Crystal record: RuPtNiSi3 (R3m)

RuPtNiSi3 was derived from CoPtNiSi3 (R3m; itself made from NiSi2 by substitution) by replacing Co by Ru.

How was it computed?
The geometry is from r2SCAN (500 eV cutoff) under symmetry constraints. Values from PBEsol and the machine-learned potential PET-OMat-S follow a separate relaxation.

Computing times, on virtual CPUs of a shared AMD EPYC server
Method | k-points | One run
r2SCAN | 11×11×11 | 2 min on 1 CPU
PBEsol | 11×11×11 | 86 s on 1 CPU
r2SCAN+rVV10 | 11×11×11 | 76 s on 1 CPU
PET-OMat-S | n/a | under 1 s on 1 CPU
One run is the wall time to compute the 6-atom cell from scratch, at fixed geometry with those k-points, plus any analysis of its bands, orbitals and charges, which differs between methods.

A machine-learned potential finds that this structure, once disturbed, distorts and gains at least 35 meV per atom. The properties listed below are for a state with no moment on Ni. The density of states is a broadened average over interpolated bands, and can be 20% or more from the value at the Fermi level itself.

Where are the atoms?
The crystal is trigonal (R3m). Its primitive cell in JSON:
{"lattice_angstrom": [[1.8051, 3.1265, 0.0], [-1.8051, 3.1265, 0.0], [0.0, -2.0843, 7.8178]], "species": ["Si", "Si", "Si", "Ru", "Ni", "Pt"], "fractional": [[0.3856, 0.3856, 0.1567], [0.8914, 0.8914, 0.6743], [0.6164, 0.6164, 0.8492], [0.515, 0.515, 0.545], [0.9912, 0.9912, 0.9737], [0.1004, 0.1004, 0.3012]]}

What does the calculation predict?
Property | Method and value
Formation energy (eV/atom) | r2SCAN gives −0.301, PBEsol gives −0.332, PET-OMat-S gives −0.293
Volume per atom (Å³) | r2SCAN gives 14.71, PBEsol gives 14.48, PET-OMat-S gives 15.00
Density of states at E_F (states/eV per atom) | r2SCAN gives 0.58, PBEsol gives 0.65
Highest phonon at Γ (cm⁻¹) | r2SCAN gives 403, PBEsol gives 397, PET-OMat-S gives 390

It has no band gap in r2SCAN, and the states at the Fermi level are mainly Ru d and Si p.

What is known of its stability?
At 0 K, r2SCAN finds no imaginary vibration at the zone centre, though PBEsol finds it unstable against strain.